Relaxed structures: Sn2Ge5Si5

One point defect at a time was put into Sn2Ge5Si5: Sn-on-Si antisite (site 1 of 5); Si-on-Sn antisite (site 2 of 2). The perfect cell has 36 atoms. Its lattice was held, and the atoms relaxed.

Sn2Ge5Si5 (P1), relaxed in PBEsol (GPAW):
36
Lattice="-1.8795 4.0403 7.8955 -6.9203 2.0201 -7.8652 -8.7998 -6.0604 0.0303" pbc="T T T"
Ge -11.941 0.001 -4.948
Si -10.584 -2.02 -4.558
Sn -15.306 -2.02 -3.558
Sn -6.506 0 -3.588
Ge -4.958 2.02 -3.353
Ge -13.757 0 -3.323
Si -9.697 -2.02 -2.272
Si -9.697 2.02 -2.272
Si -8.42 -4.041 -1.859
Si -8.42 0 -1.859
Si -8.42 4.04 -1.859
Sn -4.199 -2.019 -0.912
Sn -12.998 0.001 -0.882
Sn -4.199 2.021 -0.912
Ge -11.453 -2.02 -0.604
Ge -2.654 0 -0.635
Ge -11.453 2.021 -0.604
Si -7.466 -4.041 0.358
Si -7.466 0 0.358
Si -7.466 4.04 0.358
Si -6.177 -2.021 0.735
Si -6.177 2.019 0.735
Si -14.977 -0.001 0.765
Ge -10.662 -2.02 1.692
Ge -1.862 0 1.662
Ge -10.662 2.02 1.692
Ge -9.306 -4.041 1.909
Ge -9.306 0 1.909
Ge -9.306 4.04 1.909
Ge -13.821 0.001 2.947
Ge -5.021 2.021 2.917
Si -12.464 -2.02 3.337
Si -3.664 0 3.307
Sn -8.386 0 4.307
Ge -6.837 2.02 4.542
Si -11.576 -2.02 5.623

A neutral Sn-on-Si antisite (site 1 of 5) in Sn2Ge5Si5 (P1), 36-atom cell, relaxed in PBEsol (GPAW):
36
Lattice="-1.8795 4.0403 7.8955 -6.9203 2.0201 -7.8652 -8.7998 -6.0604 0.0303" pbc="T T T"
Ge -11.948 0.014 -5.003
Si -10.629 -2.019 -4.733
Sn -15.307 -2.018 -3.558
Sn -6.464 0.027 -3.603
Ge -4.927 2.046 -3.367
Ge -13.723 -0.025 -3.343
Sn -9.709 -2.018 -2.276
Si -9.689 2.051 -2.304
Si -8.423 4.034 -1.86
Si -8.329 0.144 -1.84
Sn -4.191 -2.021 -0.911
Sn -13.038 0.029 -0.877
Sn -4.244 1.992 -0.9
Ge -2.658 0.004 -0.623
Ge -11.441 2.016 -0.647
Ge -11.591 -2.021 -0.473
Si -7.456 -4.057 0.393
Si -7.466 0.026 0.383
Si -7.477 4.03 0.355
Si -6.194 -2.007 0.709
Si -15.001 -0.016 0.776
Si -6.187 2.021 0.774
Ge -10.645 2.02 1.635
Ge -1.863 0.003 1.662
Ge -10.68 -2.024 1.754
Ge -9.315 -4.037 1.913
Ge -9.318 -0.007 1.913
Ge -9.31 4.043 1.91
Ge -13.815 -0.021 2.916
Ge -5.014 2.03 2.937
Si -3.663 0.003 3.29
Si -12.461 -2.021 3.39
Sn -8.349 -0.03 4.295
Ge -6.841 2.017 4.55
Si -11.571 -2.05 5.656
Si -10.204 -0.136 6.07

A neutral Si-on-Sn antisite (site 2 of 2) in Sn2Ge5Si5 (P1), 36-atom cell, relaxed in PBEsol (GPAW):
36
Lattice="-1.8795 4.0403 7.8955 -6.9203 2.0201 -7.8652 -8.7998 -6.0604 0.0303" pbc="T T T"
Ge -11.995 -0.024 -4.919
Si -10.595 -2.019 -4.558
Si -15.311 -2.021 -3.567
Sn -6.511 0.015 -3.632
Ge -5.082 2.146 -3.377
Ge -13.873 -0.137 -3.327
Si -9.701 -2.02 -2.266
Si -9.652 2.03 -2.299
Si -8.288 4.039 -1.975
Si -8.41 -0.007 -1.873
Si -8.424 -4.033 -1.832
Sn -4.206 2.028 -0.956
Sn -4.18 -2.004 -0.89
Sn -12.995 -0.022 -0.906
Ge -11.444 2.017 -0.65
Ge -11.438 -2.036 -0.571
Ge -2.621 0.019 -0.643
Si -7.435 4.039 0.306
Si -7.483 -4.041 0.404
Si -7.463 0 0.357
Si -6.177 -2.024 0.742
Si -6.157 2.014 0.732
Si -14.964 0.007 0.764
Ge -10.649 -2.024 1.741
Ge -1.858 0.015 1.681
Ge -10.68 2.009 1.667
Ge -9.31 4.032 1.846
Ge -9.3 0.008 1.927
Ge -9.267 -4.041 2.067
Ge -5.015 2.019 2.924
Ge -13.871 0.025 2.972
Si -3.686 -0.021 3.314
Si -12.488 -2 3.356
Sn -8.374 -0.013 4.339
Ge -6.826 2.033 4.558
Si -11.534 -2.03 5.609
